Orthorhombic Pt3Rh2CuAl6 from first principles

Pt3Rh2CuAl6 was derived from Pt3Ni2CuAl6 (Cmmm; itself made from NiAl by substitution) by replacing Ni by Rh.

We optimised the atoms and lattice with plane-wave r2SCAN in VASP, keeping the symmetry. For comparison we relaxed it with the machine-learned potential PET-OMat-S.

Computing times, on virtual CPUs of a shared Intel Xeon server
Method | k-points | One run
r2SCAN (VASP) | 6×6×10 | 3.7 min on 16 CPUs
LAK (VASP) | 6×6×10 | 8.2 min on 8 CPUs
PET-OMat-S | n/a | under 1 s on 1 CPU
One run is the wall time to compute the 12-atom cell from scratch, at fixed geometry with those k-points, plus any analysis of its bands, orbitals and charges, which differs between methods.

The density of states is a broadened average over interpolated bands, and can be 20% or more from the value at the Fermi level itself.

Property | r2SCAN | PET-OMat-S
Formation energy (eV/atom) | −0.949 | −0.878
Volume per atom (Å³) | 13.77 | 14.11
Bulk modulus (GPa) | n/a | 173
Density of states within 0.4 eV of E_F (states/eV per atom) | 0.29 | n/a

It has no band gap in r2SCAN, and the states at the Fermi level are mainly Rh d and Pt d.

At 0 K, PET-OMat-S finds no imaginary vibration in a supercell of 48 atoms.

The crystal is orthorhombic (Cmmm). Its primitive cell in JSON:
{"lattice_angstrom": [[7.4152, 5.4845, 0.0], [-9.2231, -0.0335, 0.0], [0.0, 0.0, 3.2833]], "species": ["Al", "Al", "Al", "Al", "Al", "Al", "Rh", "Rh", "Cu", "Pt", "Pt", "Pt"], "fractional": [[0.0, 0.5, 0.5], [0.5, 0.0, 0.5], [0.6661, 0.8326, 0.5], [0.8326, 0.6661, 0.5], [0.1674, 0.3339, 0.5], [0.3339, 0.1674, 0.5], [0.1654, 0.8346, 0.0], [0.8346, 0.1654, 0.0], [0.5, 0.5, 0.0], [0.6671, 0.3329, 0.0], [0.3329, 0.6671, 0.0], [0.0, 0.0, 0.0]]}